Relaxed structures: NaLi3H8N4

In NaLi3H8N4, every Na atom was replaced by K, Ag or Tl. Each began in the structure of NaLi3H8N4, and the atoms and the lattice relaxed within its symmetry.

NaLi3H8N4 (I-4), relaxed in PBEsol (VASP):
{"group": "I-4", "cell": {"a": 4.96, "c": 11.467}, "sites": [["H", "8g", 0.0696, 0.1756, 0.6109], ["H", "8g", 0.0929, 0.7522, 0.831], ["Li", "2a", 0, 0, 0], ["Li", "4f", 0, 0.5, 0.0126], ["N", "8g", 0.2326, 0.7552, 0.8979], ["Na", "2c", 0, 0.5, 0.25]]}

AgLi3H8N4 (I-4), held on the lattice of NaLi3H8N4, relaxed in PBEsol (VASP):
{"group": "I-4", "cell": {"a": 4.961, "c": 11.474}, "sites": [["Ag", "2c", 0, 0.5, 0.25], ["H", "8g", 0.0713, 0.7654, 0.8333], ["H", "8g", 0.0724, 0.1897, 0.6213], ["Li", "2a", 0, 0, 0], ["Li", "4f", 0, 0.5, 0.0191], ["N", "8g", 0.227, 0.7598, 0.8932]]}
